Relaxed structures: Pt7Ag2

In Pt7Ag2, one Pt atom in 21 (next to 6 Ag and 6 Pt) was replaced by Co, Ni or Pd. All runs used one cell of 27 atoms, in which the atoms and the lattice relaxed.

Pt7Ag2 (P-31m), relaxed in PBEsol:
{"group": "P-31m", "cell": {"a": 4.792, "c": 6.914}, "sites": [["Ag", "2c", "1/3", "2/3", 0], ["Pt", "1a", 0, 0, 0], ["Pt", "6k", 0, 0.3301, 0.6666]]}

Co substituting for Pt (next to 6 Ag and 6 Pt) in Pt7Ag2 (P-31m), 1 in 21, spin-polarized, relaxed in PBEsol:
{"group": "R-3m", "cell": {"a": 8.274, "c": 20.707}, "sites": [["Ag", "18f", 0, 0.3304, 0], ["Co", "3a", 0, 0, 0], ["Pt", "6c", 0, 0, 0.333], ["Pt", "18h", 0.1091, 0.2181, 0.8907], ["Pt", "18h", 0.1099, 0.2199, 0.2218], ["Pt", "18h", 0.1104, 0.2207, 0.5556]]}

Co substituting for Pt (next to 6 Ag and 6 Pt) in Pt7Ag2 (P-31m), 1 in 21, spin-polarized, relaxed in r2SCAN:
{"group": "R-3m", "cell": {"a": 8.316, "c": 20.969}, "sites": [["Ag", "18f", 0, 0.3306, 0], ["Co", "3a", 0, 0, 0], ["Pt", "6c", 0, 0, 0.3332], ["Pt", "18h", 0.1092, 0.2183, 0.8908], ["Pt", "18h", 0.1097, 0.2193, 0.2221], ["Pt", "18h", 0.1104, 0.2209, 0.5556]]}

Ni substituting for Pt (next to 6 Ag and 6 Pt) in Pt7Ag2 (P-31m), 1 in 21, spin-polarized, relaxed in PBEsol:
{"group": "R-3m", "cell": {"a": 8.268, "c": 20.709}, "sites": [["Ag", "18f", 0, 0.3297, 0], ["Ni", "3a", 0, 0, 0], ["Pt", "6c", 0, 0, 0.3332], ["Pt", "18h", 0.1091, 0.2181, 0.8901], ["Pt", "18h", 0.11, 0.22, 0.2222], ["Pt", "18h", 0.1104, 0.2208, 0.5556]]}

Ni substituting for Pt (next to 6 Ag and 6 Pt) in Pt7Ag2 (P-31m), 1 in 21, spin-polarized, relaxed in r2SCAN (doubtful):
{"group": "R-3m", "cell": {"a": 8.314, "c": 20.952}, "sites": [["Ag", "18f", 0, 0.3304, 0], ["Ni", "3a", 0, 0, 0], ["Pt", "6c", 0, 0, 0.3332], ["Pt", "18h", 0.1087, 0.2174, 0.8907], ["Pt", "18h", 0.1097, 0.2193, 0.2222], ["Pt", "18h", 0.1104, 0.2207, 0.5556]]}

Pd substituting for Pt (next to 6 Ag and 6 Pt) in Pt7Ag2 (P-31m), 1 in 21, relaxed in PBEsol:
{"group": "R-3m", "cell": {"a": 8.286, "c": 20.781}, "sites": [["Ag", "18f", 0, 0.3322, 0], ["Pd", "3a", 0, 0, 0], ["Pt", "6c", 0, 0, 0.3335], ["Pt", "18h", 0.11, 0.2201, 0.8886], ["Pt", "18h", 0.11, 0.2201, 0.2225], ["Pt", "18h", 0.1103, 0.2206, 0.5556]]}

Pd substituting for Pt (next to 6 Ag and 6 Pt) in Pt7Ag2 (P-31m), 1 in 21, relaxed in r2SCAN:
{"group": "R-3m", "cell": {"a": 8.327, "c": 21.02}, "sites": [["Ag", "18f", 0, 0.3321, 0], ["Pd", "3a", 0, 0, 0], ["Pt", "6c", 0, 0, 0.3335], ["Pt", "18h", 0.1099, 0.2198, 0.2226], ["Pt", "18h", 0.1099, 0.2199, 0.8886], ["Pt", "18h", 0.1102, 0.2203, 0.5557]]}
